Relaxed structures: C

In pure C, one C atom in 64 (site 2 of 2) was replaced by B or O. All runs used one cell of 64 atoms, in which the atoms and the lattice relaxed.

B substituting for C (site 2 of 2) in C (R-3m), 1 in 64, relaxed in r2SCAN+rVV10 (doubtful):
{"group": "R3m", "cell": {"a": 9.846, "c": 20.614}, "sites": [["B", "3a", 0, 0, 0.2516], ["C", "3a", 0, 0, 0.0809], ["C", "3a", 0, 0, 0.7479], ["C", "3a", 0, 0, 0.9191], ["C", "9b", 0, 0.5, 0.0812], ["C", "9b", 0.0002, 0.5001, 0.2523], ["C", "9b", 0.0831, 0.1662, 0.919], ["C", "9b", 0.0833, 0.1667, 0.4146], ["C", "9b", 0.0834, 0.1667, 0.7478], ["C", "9b", 0.0834, 0.1669, 0.5856], ["C", "9b", 0.1666, 0.0833, 0.081], ["C", "9b", 0.1667, 0.3333, 0.0812], ["C", "9b", 0.1667, 0.0833, 0.4146], ["C", "9b", 0.1669, 0.3337, 0.2521], ["C", "9b", 0.1671, 0.0836, 0.5856], ["C", "9b", 0.1736, 0.0868, 0.2519], ["C", "18c", 0, 0.25, 0.0811], ["C", "18c", 0, 0.25, 0.7479], ["C", "18c", 0.0819, 0.414, 0.9188], ["C", "18c", 0.0846, 0.4168, 0.5856]]}

O substituting for C (site 2 of 2) in C (R-3m), 1 in 64, relaxed in r2SCAN+rVV10:
{"group": "R3m", "cell": {"a": 9.82, "c": 20.418}, "sites": [["C", "3a", 0, 0, 0.0816], ["C", "3a", 0, 0, 0.7478], ["C", "3a", 0, 0, 0.9182], ["C", "9b", 0, 0.5, 0.748], ["C", "9b", 0.0005, 0.5002, 0.2516], ["C", "9b", 0.0833, 0.1665, 0.9182], ["C", "9b", 0.0833, 0.1666, 0.7478], ["C", "9b", 0.0833, 0.1667, 0.4145], ["C", "9b", 0.0834, 0.1668, 0.5852], ["C", "9b", 0.1667, 0.0833, 0.4145], ["C", "9b", 0.1667, 0.3334, 0.4145], ["C", "9b", 0.1667, 0.0834, 0.0816], ["C", "9b", 0.167, 0.0835, 0.5853], ["C", "9b", 0.1674, 0.3347, 0.2523], ["C", "9b", 0.174, 0.087, 0.2525], ["C", "18c", 0.0002, 0.2497, 0.9183], ["C", "18c", 0.0005, 0.2498, 0.2521], ["C", "18c", 0.0833, 0.4166, 0.748], ["C", "18c", 0.0834, 0.4167, 0.4145], ["O", "3a", 0, 0, 0.2571]]}
